Tetragonal TiFeZn2 from first principles

This crystal was modelled from TiNiZn2 (P4/mmm; itself made from NiZn by substitution) by replacing Ni by Fe.

Method
Our DFT code relaxed the cell in PBEsol, with our DFT code's soft PAW datasets, plane waves to 420 eV, Gaussian smearing of 0.1 eV. That geometry also served for RPBE (GPAW). A copy was also relaxed with the machine-learned potential MACE-MPA-0 and r2SCAN (our DFT code).

Computing times, on virtual CPUs of a shared Intel Xeon (Granite Rapids) server
Method | k-points | One run
PBEsol (our DFT code) | 14×14×6 | 2 min on 1 CPU
RPBE (GPAW) | 14×14×6 | not given
r2SCAN (our DFT code) | 14×14×6 | 2 min on 1 CPU
MACE-MPA-0 | n/a | under 1 s on 1 CPU
One run is the wall time to compute the 4-atom cell from scratch, at fixed geometry with those k-points, plus any analysis of its bands, orbitals and charges, which differs between methods.

The cell's proportions changed by 27% as it relaxed. The density of states is a broadened average over interpolated bands, and can be 20% or more from the value at the Fermi level itself. The spins were started parallel, and another order may lie lower.

Structure
data_TiFeZn2
_symmetry_space_group_name_H-M 'P4/mmm'
_symmetry_Int_Tables_number 123
_cell_length_a 2.657
_cell_length_b 2.657
_cell_length_c 7.574
_cell_angle_alpha 90
_cell_angle_beta 90
_cell_angle_gamma 90
loop_
_atom_site_label
_atom_site_fract_x
_atom_site_fract_y
_atom_site_fract_z
Ti1 0 0 0.5
Fe1 0 0 0
Zn1 0.5 0.5 0.2316

Properties
Property | PBEsol | MACE-MPA-0 | r2SCAN | RPBE
Formation energy (eV/atom) | −0.077 | −0.058 | n/a | n/a
Spin moment per atom (μB) | 0.56 | n/a | 0.91 | 0.68
Volume per atom (Å³) | 13.36 | 14.17 | n/a | n/a
Bulk modulus (GPa) | 132 | 119 | n/a | n/a
Density of states at E_F (states/eV per atom) | 0.85 | n/a | 0.48 | 0.79
Shear modulus (GPa) | 54 | 56 | n/a | n/a

It has no band gap in PBEsol, and the states at the Fermi level are mainly Ti d and Fe d.

Stability
At 0 K, PBEsol finds no imaginary vibration at the zone centre.